Relaxed structures: WTi3C4

One point defect at a time was put into WTi3C4: C vacancy (next to 3 Ti and 3 W); W-on-Ti antisite (site 2 of 2); C interstitial. The perfect cell has 32 atoms. Its lattice was held, and the atoms relaxed.

WTi3C4 (R-3m), relaxed in r2SCAN:
{"group": "R-3m", "cell": {"a": 3.058, "c": 30.125}, "sites": [["C", "6c", 0, 0, 0.125], ["C", "6c", 0, 0, 0.375], ["Ti", "3b", 0, 0, 0.5], ["Ti", "6c", 0, 0, 0.2494], ["W", "3a", 0, 0, 0]]}

WTi3C4 (R-3m), relaxed in r2SCAN+D3(BJ)-ATM:
{"group": "R-3m", "cell": {"a": 3.051, "c": 30.052}, "sites": [["C", "6c", 0, 0, 0.125], ["C", "6c", 0, 0, 0.375], ["Ti", "3b", 0, 0, 0.5], ["Ti", "6c", 0, 0, 0.2494], ["W", "3a", 0, 0, 0]]}

A neutral C vacancy (next to 3 Ti and 3 W) in WTi3C4 (R-3m), 32-atom cell, relaxed in r2SCAN:
{"group": "R3m", "cell": {"a": 6.117, "c": 30.125}, "sites": [["C", "3a", 0, 0, 0.1235], ["C", "3a", 0, 0, 0.625], ["C", "3a", 0, 0, 0.875], ["C", "9b", 0.0013, 0.5007, 0.875], ["C", "9b", 0.0022, 0.5011, 0.1246], ["C", "9b", 0.1672, 0.3343, 0.7086], ["C", "9b", 0.1675, 0.335, 0.9591], ["Ti", "3a", 0, 0, 0.2493], ["Ti", "3a", 0, 0, 0.4987], ["Ti", "3a", 0, 0, 0.75], ["Ti", "9b", 0.0022, 0.5011, 0.5004], ["Ti", "9b", 0.0097, 0.5048, 0.7513], ["Ti", "9b", 0.1672, 0.3343, 0.5828], ["W", "3a", 0, 0, 0.0016], ["W", "9b", 0.173, 0.3459, 0.3322]]}

A neutral C vacancy (next to 3 Ti and 3 W) in WTi3C4 (R-3m), 32-atom cell, relaxed in PBE:
{"group": "R3m", "cell": {"a": 6.129, "c": 30.18}, "sites": [["C", "3a", 0, 0, 0.1236], ["C", "3a", 0, 0, 0.625], ["C", "3a", 0, 0, 0.875], ["C", "9b", 0.0012, 0.5006, 0.875], ["C", "9b", 0.002, 0.501, 0.1247], ["C", "9b", 0.1671, 0.3343, 0.7087], ["C", "9b", 0.1674, 0.3349, 0.9589], ["Ti", "3a", 0, 0, 0.2492], ["Ti", "3a", 0, 0, 0.4988], ["Ti", "3a", 0, 0, 0.75], ["Ti", "9b", 0.0021, 0.5011, 0.5004], ["Ti", "9b", 0.0096, 0.5048, 0.7514], ["Ti", "9b", 0.1672, 0.3344, 0.5827], ["W", "3a", 0, 0, 0.0016], ["W", "9b", 0.1725, 0.3449, 0.3321]]}

A neutral C vacancy (next to 3 Ti and 3 W) in WTi3C4 (R-3m), 32-atom cell, relaxed in r2SCAN+D3(BJ)-ATM:
{"group": "R3m", "cell": {"a": 6.103, "c": 30.052}, "sites": [["C", "3a", 0, 0, 0.1235], ["C", "3a", 0, 0, 0.6251], ["C", "3a", 0, 0, 0.875], ["C", "9b", 0.0012, 0.5006, 0.875], ["C", "9b", 0.0021, 0.5011, 0.1246], ["C", "9b", 0.1671, 0.3343, 0.7087], ["C", "9b", 0.1675, 0.3349, 0.959], ["Ti", "3a", 0, 0, 0.2493], ["Ti", "3a", 0, 0, 0.4988], ["Ti", "3a", 0, 0, 0.75], ["Ti", "9b", 0.0021, 0.501, 0.5004], ["Ti", "9b", 0.0093, 0.5047, 0.7513], ["Ti", "9b", 0.1671, 0.3343, 0.5827], ["W", "3a", 0, 0, 0.0015], ["W", "9b", 0.1726, 0.3452, 0.3322]]}

A neutral W-on-Ti antisite (site 2 of 2) in WTi3C4 (R-3m), 32-atom cell, relaxed in r2SCAN:
{"group": "R-3m", "cell": {"a": 6.117, "c": 30.125}, "sites": [["C", "6c", 0, 0, 0.1249], ["C", "6c", 0, 0, 0.375], ["C", "18h", 0.0003, 0.5001, 0.875], ["C", "18h", 0.0014, 0.5007, 0.6252], ["Ti", "6c", 0, 0, 0.2515], ["Ti", "9e", 0, 0.5, 0], ["Ti", "18h", 0.0007, 0.5003, 0.2502], ["W", "3a", 0, 0, 0], ["W", "3b", 0, 0, 0.5], ["W", "9d", 0, 0.5, 0.5]]}

A neutral W-on-Ti antisite (site 2 of 2) in WTi3C4 (R-3m), 32-atom cell, relaxed in PBE:
{"group": "R-3m", "cell": {"a": 6.129, "c": 30.18}, "sites": [["C", "6c", 0, 0, 0.125], ["C", "6c", 0, 0, 0.3752], ["C", "18h", 0.0002, 0.5001, 0.3751], ["C", "18h", 0.0012, 0.5006, 0.1252], ["Ti", "6c", 0, 0, 0.2486], ["Ti", "9d", 0, 0.5, 0.5], ["Ti", "18h", 0.0007, 0.5004, 0.7503], ["W", "3a", 0, 0, 0], ["W", "3b", 0, 0, 0.5], ["W", "9e", 0, 0.5, 0]]}

A neutral W-on-Ti antisite (site 2 of 2) in WTi3C4 (R-3m), 32-atom cell, relaxed in r2SCAN+D3(BJ)-ATM:
{"group": "R-3m", "cell": {"a": 6.103, "c": 30.052}, "sites": [["C", "6c", 0, 0, 0.1248], ["C", "6c", 0, 0, 0.375], ["C", "18h", 0.0003, 0.5001, 0.8751], ["C", "18h", 0.0013, 0.5006, 0.6252], ["Ti", "6c", 0, 0, 0.2514], ["Ti", "9e", 0, 0.5, 0], ["Ti", "18h", 0.0007, 0.5003, 0.2502], ["W", "3a", 0, 0, 0], ["W", "3b", 0, 0, 0.5], ["W", "9d", 0, 0.5, 0.5]]}

A neutral C interstitial in WTi3C4 (R-3m), 32-atom cell, relaxed in r2SCAN:
{"group": "R3m", "cell": {"a": 6.117, "c": 30.125}, "sites": [["C", "3a", 0, 0, 0.1263], ["C", "3a", 0, 0, 0.3754], ["C", "3a", 0, 0, 0.5495], ["C", "3a", 0, 0, 0.6301], ["C", "3a", 0, 0, 0.8773], ["C", "9b", 0.1675, 0.335, 0.9596], ["C", "9b", 0.1677, 0.3355, 0.7086], ["C", "9b", 0.1704, 0.3407, 0.456], ["C", "9b", 0.1842, 0.3684, 0.2089], ["Ti", "3a", 0, 0, 0.0014], ["Ti", "3a", 0, 0, 0.2518], ["Ti", "3a", 0, 0, 0.7507], ["Ti", "9b", 0.0075, 0.5037, 0.7475], ["Ti", "9b", 0.1672, 0.3344, 0.3342], ["Ti", "9b", 0.1729, 0.3459, 0.5883], ["W", "3a", 0, 0, 0.4845], ["W", "9b", 0.1667, 0.3334, 0.8355]]}

A neutral C interstitial in WTi3C4 (R-3m), 32-atom cell, relaxed in PBE:
{"group": "R3m", "cell": {"a": 6.129, "c": 30.18}, "sites": [["C", "3a", 0, 0, 0.1263], ["C", "3a", 0, 0, 0.3753], ["C", "3a", 0, 0, 0.5499], ["C", "3a", 0, 0, 0.63], ["C", "3a", 0, 0, 0.8776], ["C", "9b", 0.1676, 0.3353, 0.7085], ["C", "9b", 0.1677, 0.3355, 0.9597], ["C", "9b", 0.1709, 0.3418, 0.4558], ["C", "9b", 0.1849, 0.3699, 0.2088], ["Ti", "3a", 0, 0, 0.0015], ["Ti", "3a", 0, 0, 0.252], ["Ti", "3a", 0, 0, 0.7503], ["Ti", "9b", 0.0073, 0.5037, 0.7475], ["Ti", "9b", 0.1672, 0.3343, 0.3343], ["Ti", "9b", 0.1733, 0.3466, 0.5885], ["W", "3a", 0, 0, 0.4845], ["W", "9b", 0.0016, 0.5008, 0.502]]}

A neutral C interstitial in WTi3C4 (R-3m), 32-atom cell, relaxed in r2SCAN+D3(BJ)-ATM:
{"group": "R3m", "cell": {"a": 6.103, "c": 30.052}, "sites": [["C", "3a", 0, 0, 0.1262], ["C", "3a", 0, 0, 0.3754], ["C", "3a", 0, 0, 0.5496], ["C", "3a", 0, 0, 0.6301], ["C", "3a", 0, 0, 0.8774], ["C", "9b", 0.1675, 0.3351, 0.9596], ["C", "9b", 0.1677, 0.3354, 0.7085], ["C", "9b", 0.1705, 0.3409, 0.4559], ["C", "9b", 0.1841, 0.3682, 0.2089], ["Ti", "3a", 0, 0, 0.0014], ["Ti", "3a", 0, 0, 0.2517], ["Ti", "3a", 0, 0, 0.7506], ["Ti", "9b", 0.0074, 0.5037, 0.7475], ["Ti", "9b", 0.1672, 0.3343, 0.3342], ["Ti", "9b", 0.1729, 0.3459, 0.5884], ["W", "3a", 0, 0, 0.4846], ["W", "9b", 0.1667, 0.3334, 0.8354]]}
